Computed properties of Cs2AcLaSe2S2 (P2/m)

Cs2AcLaSe2S2 was built from Cs2AcLaS4 (P2/m) by replacing 50% of the S by Se in an ordered pattern.

Method
HSE06: hybrid DFT (our DFT code), gave the structure
r2SCAN: meta-GGA DFT (our DFT code), relaxed for itself
r2SCAN+SOC: meta-GGA DFT (our DFT code), relaxed for itself

Computing times, on virtual CPUs of a shared AMD EPYC server
Method | k-points | One run
HSE06 (our DFT code) | 4×6×3 | 60 s on 6 CPUs
r2SCAN (our DFT code) | 4×6×3 | 84 s on 1 CPU
r2SCAN+SOC (our DFT code) | 4×6×3 | 2.5 min on 4 CPUs
TM (VASP) | 4×6×3 | not given
B3PW91 (VASP) | 2×3×2 | not given
One run is the wall time to compute the 8-atom cell from scratch, at fixed geometry with those k-points, plus any analysis of its bands, orbitals and charges, which differs between methods.

The formation energy's elemental references include the S8 molecule.

Properties
Property | Method and value
Band gap (eV) | HSE06 gives 3.12, r2SCAN gives 2.68, r2SCAN+SOC gives 2.54
Formation energy (eV/atom) | HSE06 gives −2.030, r2SCAN gives −2.135, r2SCAN+SOC gives −2.134
Volume per atom (Å³) | HSE06 gives 35.88, r2SCAN gives 36.04, r2SCAN+SOC gives 36.01
Harmonic-mean electron mass (m_e) | r2SCAN gives 0.569, r2SCAN+SOC gives 0.564
Harmonic-mean hole mass (m_e) | r2SCAN gives 0.71, r2SCAN+SOC gives 0.66

In HSE06 the gap is indirect.

Stability
At 0 K, HSE06 finds no imaginary vibration at the zone centre. Its HSE06 energy of mixing from Cs2AcLaS4 and Cs2AcLaSe4 in the P2/m structure is +13 meV/atom.

Structure
The crystal is monoclinic (P2/m). Its primitive cell in POSCAR format:
Cs2AcLaSe2S2
1.0
7.7623 0 0.0199
0 4.474 0
-2.5604 0 8.2595
S Se Cs La Ac
2 2 2 1 1
Direct
0.2207 0 0.6792
0.7793 0 0.3208
0.261 0.5 0.2974
0.739 0.5 0.7026
0 0 0
0.5 0.5 0
0 0.5 0.5
0.5 0 0.5

La has 4 S at 2.96 and 2 Se at 3.04 Å; Ac has 2 S at 3.01 and 4 Se at 3.10 Å.